Relaxed structures: Ag8SnSe6

Biaxial strain was applied to Ag8SnSe6 in the (001) plane. Positive strain is tensile. The atoms and the rest of the lattice relaxed, so that the only stress is the imposed one.

Ag8SnSe6 (Pmn21), relaxed in PBE (VASP):
{"group": "Pmn2_1", "cell": {"a": 8.099, "b": 7.929, "c": 11.235}, "sites": [["Ag", "2a", 0, 0.3064, 0.5365], ["Ag", "2a", 0, 0.377, 0.965], ["Ag", "4b", 0.1917, 0.4784, 0.741], ["Ag", "4b", 0.213, 0.8836, 0.134], ["Ag", "4b", 0.2315, 0.8297, 0.8661], ["Se", "2a", 0, 0.2006, 0.7548], ["Se", "2a", 0, 0.493, 0.3483], ["Se", "2a", 0, 0.7111, 0.9966], ["Se", "2a", 0, 0.9928, 0.329], ["Se", "4b", 0.239, 0.2416, 0.1115], ["Sn", "2a", 0, 0.7531, 0.4843]]}

Ag8SnSe6 (Pmn21), relaxed in r2SCAN (VASP):
{"group": "Pmn2_1", "cell": {"a": 8.053, "b": 7.84, "c": 11.038}, "sites": [["Ag", "2a", 0, 0.2946, 0.533], ["Ag", "2a", 0, 0.3763, 0.9608], ["Ag", "4b", 0.1919, 0.4676, 0.7382], ["Ag", "4b", 0.2121, 0.8863, 0.1351], ["Ag", "4b", 0.221, 0.8339, 0.8639], ["Se", "2a", 0, 0.1877, 0.7569], ["Se", "2a", 0, 0.4946, 0.3472], ["Se", "2a", 0, 0.7079, 0.0022], ["Se", "2a", 0, 0.9975, 0.3356], ["Se", "4b", 0.2407, 0.2454, 0.1122], ["Sn", "2a", 0, 0.7516, 0.4849]]}

Ag8SnSe6 (Pmn21), -1.5% biaxial strain in the (001) plane, relaxed in PBE (VASP):
{"group": "Pmn2_1", "cell": {"a": 7.982, "b": 7.809, "c": 11.489}, "sites": [["Ag", "2a", 0, 0.3094, 0.541], ["Ag", "2a", 0, 0.3665, 0.9602], ["Ag", "4b", 0.1929, 0.4803, 0.7414], ["Ag", "4b", 0.2086, 0.882, 0.1326], ["Ag", "4b", 0.2333, 0.8301, 0.8695], ["Se", "2a", 0, 0.1969, 0.7534], ["Se", "2a", 0, 0.4884, 0.3521], ["Se", "2a", 0, 0.7053, 0.9946], ["Se", "2a", 0, 0.9893, 0.3267], ["Se", "4b", 0.2376, 0.2406, 0.1104], ["Sn", "2a", 0, 0.7541, 0.4841]]}

Ag8SnSe6 (Pmn21), -1.5% biaxial strain in the (001) plane, relaxed in r2SCAN (VASP):
{"group": "Pmn2_1", "cell": {"a": 7.932, "b": 7.724, "c": 11.279}, "sites": [["Ag", "2a", 0, 0.2971, 0.5373], ["Ag", "2a", 0, 0.3643, 0.9566], ["Ag", "4b", 0.1926, 0.4697, 0.7394], ["Ag", "4b", 0.2067, 0.8836, 0.1335], ["Ag", "4b", 0.2229, 0.8328, 0.8662], ["Se", "2a", 0, 0.1835, 0.7549], ["Se", "2a", 0, 0.4904, 0.351], ["Se", "2a", 0, 0.7007, 0.9994], ["Se", "2a", 0, 0.9937, 0.3331], ["Se", "4b", 0.2393, 0.244, 0.1118], ["Sn", "2a", 0, 0.7523, 0.4853]]}

Ag8SnSe6 (Pmn21), +1.5% biaxial strain in the (001) plane, relaxed in PBE (VASP):
{"group": "Pmn2_1", "cell": {"a": 8.225, "b": 8.046, "c": 10.997}, "sites": [["Ag", "2a", 0, 0.3043, 0.5322], ["Ag", "2a", 0, 0.3885, 0.9697], ["Ag", "4b", 0.1907, 0.4773, 0.7403], ["Ag", "4b", 0.2183, 0.8856, 0.1359], ["Ag", "4b", 0.2296, 0.8315, 0.8642], ["Se", "2a", 0, 0.205, 0.7565], ["Se", "2a", 0, 0.4964, 0.3442], ["Se", "2a", 0, 0.718, 0.9993], ["Se", "2a", 0, 0.9958, 0.3307], ["Se", "4b", 0.2404, 0.2433, 0.1113], ["Sn", "2a", 0, 0.7521, 0.4834]]}

Ag8SnSe6 (Pmn21), +1.5% biaxial strain in the (001) plane, relaxed in r2SCAN (VASP):
{"group": "Pmn2_1", "cell": {"a": 8.174, "b": 7.959, "c": 10.811}, "sites": [["Ag", "2a", 0, 0.2928, 0.5291], ["Ag", "2a", 0, 0.3896, 0.9646], ["Ag", "4b", 0.1918, 0.4661, 0.7367], ["Ag", "4b", 0.218, 0.8895, 0.1372], ["Ag", "4b", 0.2193, 0.8372, 0.8626], ["Se", "2a", 0, 0.0004, 0.3377], ["Se", "2a", 0, 0.1928, 0.7593], ["Se", "2a", 0, 0.4976, 0.3436], ["Se", "2a", 0, 0.7163, 0.0053], ["Se", "4b", 0.242, 0.2475, 0.1116], ["Sn", "2a", 0, 0.7507, 0.4839]]}

Ag8SnSe6 (Pmn21), +3% biaxial strain in the (001) plane, relaxed in PBE (VASP):
{"group": "Pmn2_1", "cell": {"a": 8.346, "b": 8.165, "c": 10.777}, "sites": [["Ag", "2a", 0, 0.3032, 0.5284], ["Ag", "2a", 0, 0.3993, 0.9737], ["Ag", "4b", 0.1904, 0.4765, 0.7389], ["Ag", "4b", 0.2225, 0.8859, 0.1387], ["Ag", "4b", 0.228, 0.8346, 0.863], ["Se", "2a", 0, 0.2095, 0.7583], ["Se", "2a", 0, 0.4993, 0.3404], ["Se", "2a", 0, 0.7244, 0.0015], ["Se", "2a", 0, 0.9978, 0.3321], ["Se", "4b", 0.2416, 0.2454, 0.1107], ["Sn", "2a", 0, 0.751, 0.4826]]}

Ag8SnSe6 (Pmn21), +3% biaxial strain in the (001) plane, relaxed in r2SCAN (VASP):
{"group": "Pmn2_1", "cell": {"a": 8.295, "b": 8.077, "c": 10.604}, "sites": [["Ag", "2a", 0, 0.2939, 0.5262], ["Ag", "2a", 0, 0.4003, 0.9688], ["Ag", "4b", 0.1912, 0.4667, 0.7356], ["Ag", "4b", 0.2198, 0.8418, 0.8623], ["Ag", "4b", 0.2223, 0.8884, 0.1397], ["Se", "2a", 0, 0.0009, 0.3379], ["Se", "2a", 0, 0.1983, 0.7611], ["Se", "2a", 0, 0.5, 0.3399], ["Se", "2a", 0, 0.7233, 0.0058], ["Se", "4b", 0.2433, 0.2488, 0.1109], ["Sn", "2a", 0, 0.7498, 0.483]]}

Ag8SnSe6 (Pmn21), +3% biaxial strain in the (001) plane, other dimensions held, relaxed in PBE (VASP):
{"group": "Pmn2_1", "cell": {"a": 8.346, "b": 8.165, "c": 11.23}, "sites": [["Ag", "2a", 0, 0.3179, 0.5349], ["Ag", "2a", 0, 0.3917, 0.9757], ["Ag", "4b", 0.1906, 0.4904, 0.7417], ["Ag", "4b", 0.2194, 0.8788, 0.1344], ["Ag", "4b", 0.2391, 0.8309, 0.868], ["Se", "2a", 0, 0.2229, 0.7527], ["Se", "2a", 0, 0.4981, 0.3468], ["Se", "2a", 0, 0.722, 0.9924], ["Se", "2a", 0, 0.9919, 0.3276], ["Se", "4b", 0.2427, 0.2389, 0.1093], ["Sn", "2a", 0, 0.7542, 0.4826]]}

Ag8SnSe6 (Pmn21), +3% biaxial strain in the (001) plane, other dimensions held, relaxed in r2SCAN (VASP):
{"group": "Pmn2_1", "cell": {"a": 8.295, "b": 8.077, "c": 11.04}, "sites": [["Ag", "2a", 0, 0.3101, 0.5333], ["Ag", "2a", 0, 0.3917, 0.9696], ["Ag", "4b", 0.1912, 0.4803, 0.7397], ["Ag", "4b", 0.2191, 0.8796, 0.1357], ["Ag", "4b", 0.233, 0.8345, 0.8671], ["Se", "2a", 0, 0.2106, 0.7547], ["Se", "2a", 0, 0.4997, 0.3461], ["Se", "2a", 0, 0.7204, 0.9959], ["Se", "2a", 0, 0.9943, 0.3324], ["Se", "4b", 0.2442, 0.2424, 0.1096], ["Sn", "2a", 0, 0.7534, 0.4835]]}
